Relaxed structures: Co3Pd2Ni5

One point defect at a time was put into Co3Pd2Ni5: Ni vacancy (next to 4 Co and 8 Ni); Co-on-Pd antisite (next to 5 Co, 3 Ni and 5 Pd); Pd vacancy (next to 2 Co, 6 Ni and 5 Pd). The perfect cell has 30 atoms. Its lattice was held, and the atoms relaxed.

Co3Pd2Ni5 (Cm), spin-polarized, relaxed in r2SCAN:
{"group": "Cm", "cell": {"a": 9.153, "b": 2.576, "c": 9.81, "beta": 90.83}, "sites": [["Co", "2a", 0.1531, 0, 0.0954], ["Co", "2a", 0.2634, 0.5, 0.2795], ["Co", "2a", 0.3081, 0.5, 0.9505], ["Ni", "2a", 0.0388, 0, 0.3204], ["Ni", "2a", 0.1496, 0.5, 0.5073], ["Ni", "2a", 0.3758, 0, 0.467], ["Ni", "2a", 0.426, 0, 0.13], ["Ni", "2a", 0.4873, 0.5, 0.6481], ["Pd", "2a", 0.0394, 0.5, 0.878], ["Pd", "2a", 0.2586, 0, 0.7237]]}

Co3Pd2Ni5 (Cm), spin-polarized, relaxed in PBEsol:
{"group": "Cm", "cell": {"a": 9.08, "b": 2.561, "c": 9.753, "beta": 90.77}, "sites": [["Co", "2a", 0.1522, 0, 0.0946], ["Co", "2a", 0.2631, 0.5, 0.2806], ["Co", "2a", 0.3079, 0.5, 0.9486], ["Ni", "2a", 0.0381, 0, 0.3198], ["Ni", "2a", 0.1513, 0.5, 0.5071], ["Ni", "2a", 0.3764, 0, 0.4681], ["Ni", "2a", 0.4237, 0, 0.1294], ["Ni", "2a", 0.4883, 0.5, 0.6503], ["Pd", "2a", 0.0399, 0.5, 0.8783], ["Pd", "2a", 0.2591, 0, 0.7232]]}

A neutral Ni vacancy (next to 4 Co and 8 Ni) in Co3Pd2Ni5 (Cm), 30-atom cell, spin-polarized, relaxed in r2SCAN:
29
Lattice="4.5743 -3.8635 0.1465 -4.5743 -3.8635 -0.1465 0.1725 0 -9.8084" pbc="T T T"
Co -1.23 -5.144 -8.915
Co -1.23 -2.583 -8.915
Co 3.345 -3.863 -8.714
Ni 0.824 -6.443 -8.475
Ni 0.834 -3.863 -8.503
Ni 0.824 -1.284 -8.475
Co -2.271 -3.863 -7.134
Co 2.305 -5.151 -6.992
Co 2.305 -2.576 -6.992
Ni -0.232 -5.149 -6.671
Ni -0.232 -2.578 -6.671
Ni 1.201 -6.478 -5.232
Ni 1.224 -3.863 -5.186
Ni 1.201 -1.249 -5.232
Ni -1.284 -6.464 -4.919
Ni -1.303 -3.863 -4.869
Ni -1.284 -1.263 -4.919
Ni -4.405 -3.863 -3.603
Ni 0.161 -5.169 -3.472
Ni 0.161 -2.558 -3.472
Pd -2.326 -5.152 -2.783
Pd -2.326 -2.575 -2.783
Pd 2.245 -3.863 -2.657
Pd -0.336 -6.438 -1.2
Pd -0.333 -3.863 -1.218
Pd -0.336 -1.289 -1.2
Co -2.814 -3.863 -0.561
Co 1.777 -5.141 -0.414
Co 1.777 -2.586 -0.414

A neutral Ni vacancy (next to 4 Co and 8 Ni) in Co3Pd2Ni5 (Cm), 30-atom cell, spin-polarized, relaxed in PBEsol:
29
Lattice="4.5376 -3.8413 0.1432 -4.5376 -3.8413 -0.1432 0.1765 0 -9.7515" pbc="T T T"
Co -1.209 -5.128 -8.865
Co -1.209 -2.554 -8.865
Co 3.335 -3.841 -8.673
Ni 0.854 -3.841 -8.462
Ni 0.848 -6.41 -8.423
Ni 0.848 -1.272 -8.423
Co -2.235 -3.841 -7.082
Co 2.292 -5.111 -6.946
Co 2.292 -2.571 -6.946
Ni -0.223 -5.113 -6.642
Ni -0.223 -2.569 -6.642
Ni 1.182 -6.431 -5.2
Ni 1.214 -3.841 -5.15
Ni 1.182 -1.251 -5.2
Ni -1.287 -6.42 -4.888
Ni -1.287 -1.262 -4.888
Ni -1.311 -3.841 -4.849
Ni -4.376 -3.841 -3.563
Ni 0.155 -5.136 -3.429
Ni 0.155 -2.546 -3.429
Pd -2.31 -5.124 -2.775
Pd -2.31 -2.559 -2.775
Pd 2.225 -3.841 -2.636
Pd -0.333 -6.402 -1.191
Pd -0.336 -3.841 -1.207
Pd -0.333 -1.28 -1.191
Co -2.784 -3.841 -0.575
Co 1.76 -5.121 -0.427
Co 1.76 -2.562 -0.427

A neutral Co-on-Pd antisite (next to 5 Co, 3 Ni and 5 Pd) in Co3Pd2Ni5 (Cm), 30-atom cell, spin-polarized, relaxed in r2SCAN:
30
Lattice="4.5743 -3.8635 0.1465 -4.5743 -3.8635 -0.1465 0.1725 0 -9.8084" pbc="T T T"
Co -1.23 -5.144 -8.961
Co -1.23 -2.583 -8.961
Co 3.31 -3.863 -8.78
Ni 0.83 -6.457 -8.527
Ni 0.815 -3.863 -8.508
Ni 0.83 -1.27 -8.527
Co -2.293 -3.863 -7.14
Co 2.288 -5.159 -7.002
Co 2.288 -2.568 -7.002
Ni -0.237 -5.153 -6.687
Ni -0.237 -2.574 -6.687
Ni 4.334 -3.863 -6.534
Ni 1.229 -6.432 -5.181
Ni 1.237 -3.863 -5.187
Ni 1.229 -1.295 -5.181
Ni -1.259 -6.433 -4.872
Ni -1.274 -3.863 -4.87
Ni -1.259 -1.294 -4.872
Ni -4.38 -3.863 -3.571
Ni 0.182 -5.117 -3.392
Ni 0.182 -2.61 -3.392
Pd -2.294 -5.148 -2.78
Pd -2.294 -2.579 -2.78
Pd 2.279 -3.863 -2.653
Pd -0.362 -6.402 -1.206
Pd -0.362 -1.325 -1.206
Co -0.36 -3.863 -1.136
Co -2.762 -3.863 -0.604
Co 1.695 -5.107 -0.466
Co 1.695 -2.62 -0.466

A neutral Co-on-Pd antisite (next to 5 Co, 3 Ni and 5 Pd) in Co3Pd2Ni5 (Cm), 30-atom cell, spin-polarized, relaxed in PBEsol:
30
Lattice="4.5376 -3.8413 0.1432 -4.5376 -3.8413 -0.1432 0.1765 0 -9.7515" pbc="T T T"
Co -1.224 -5.117 -8.906
Co -1.224 -2.565 -8.906
Co 3.291 -3.841 -8.743
Ni 0.845 -6.409 -8.485
Ni 0.818 -3.841 -8.486
Ni 0.845 -1.273 -8.485
Co -2.265 -3.841 -7.095
Co 2.268 -5.119 -6.951
Co 2.268 -2.564 -6.951
Ni -0.226 -5.124 -6.658
Ni -0.226 -2.559 -6.658
Ni 4.316 -3.841 -6.508
Ni 1.222 -6.395 -5.137
Ni 1.226 -3.841 -5.144
Ni 1.222 -1.287 -5.137
Ni -1.258 -6.396 -4.846
Ni -1.269 -3.841 -4.849
Ni -1.258 -1.286 -4.846
Ni -4.344 -3.841 -3.521
Ni 0.181 -5.09 -3.344
Ni 0.181 -2.593 -3.344
Pd -2.269 -5.118 -2.764
Pd -2.269 -2.565 -2.764
Pd 2.266 -3.841 -2.643
Pd -0.362 -6.365 -1.188
Pd -0.362 -1.317 -1.188
Co -0.368 -3.841 -1.142
Co -2.757 -3.841 -0.613
Co 1.691 -5.084 -0.486
Co 1.691 -2.598 -0.486

A neutral Pd vacancy (next to 2 Co, 6 Ni and 5 Pd) in Co3Pd2Ni5 (Cm), 30-atom cell, spin-polarized, relaxed in r2SCAN:
29
Lattice="4.5743 -3.8635 0.1465 -4.5743 -3.8635 -0.1465 0.1725 0 -9.8084" pbc="T T T"
Co -1.26 -5.153 -8.93
Co -1.26 -2.574 -8.93
Co 3.323 -3.863 -8.788
Ni 0.823 -6.419 -8.526
Ni 0.824 -3.863 -8.513
Ni 0.823 -1.308 -8.526
Co -2.299 -3.863 -7.141
Co 2.296 -5.151 -6.987
Co 2.296 -2.576 -6.987
Ni -0.234 -5.144 -6.67
Ni -0.234 -2.583 -6.67
Ni 4.357 -3.863 -6.534
Ni 1.234 -6.442 -5.158
Ni 1.239 -3.863 -5.17
Ni 1.234 -1.285 -5.158
Ni -1.276 -6.464 -4.856
Ni -1.269 -3.863 -4.87
Ni -1.276 -1.263 -4.856
Ni -4.403 -3.863 -3.545
Ni 0.199 -5.125 -3.424
Ni 0.199 -2.602 -3.424
Pd -2.305 -5.248 -2.793
Pd -2.305 -2.479 -2.793
Pd -0.351 -6.443 -1.224
Pd -0.358 -3.863 -1.241
Pd -0.351 -1.284 -1.224
Co -2.826 -3.863 -0.598
Co 1.746 -5.108 -0.474
Co 1.746 -2.619 -0.474

A neutral Pd vacancy (next to 2 Co, 6 Ni and 5 Pd) in Co3Pd2Ni5 (Cm), 30-atom cell, spin-polarized, relaxed in PBEsol:
29
Lattice="4.5376 -3.8413 0.1432 -4.5376 -3.8413 -0.1432 0.1765 0 -9.7515" pbc="T T T"
Co -1.24 -5.122 -8.88
Co -1.24 -2.561 -8.88
Co 3.302 -3.841 -8.744
Ni 0.844 -6.395 -8.487
Ni 0.837 -3.841 -8.473
Ni 0.844 -1.288 -8.487
Co -2.27 -3.841 -7.087
Co 2.28 -5.121 -6.941
Co 2.28 -2.562 -6.941
Ni -0.222 -5.126 -6.642
Ni -0.222 -2.557 -6.642
Ni 4.328 -3.841 -6.504
Ni 1.225 -6.396 -5.119
Ni 1.23 -3.841 -5.133
Ni 1.225 -1.287 -5.119
Ni -1.271 -6.41 -4.832
Ni -1.268 -3.841 -4.84
Ni -1.271 -1.272 -4.832
Ni -4.393 -3.841 -3.507
Ni 0.199 -5.089 -3.376
Ni 0.199 -2.593 -3.376
Pd -2.29 -5.216 -2.787
Pd -2.29 -2.467 -2.787
Pd -0.36 -6.404 -1.213
Pd -0.355 -3.841 -1.213
Pd -0.36 -1.278 -1.213
Co -2.801 -3.841 -0.626
Co 1.737 -5.101 -0.482
Co 1.737 -2.582 -0.482
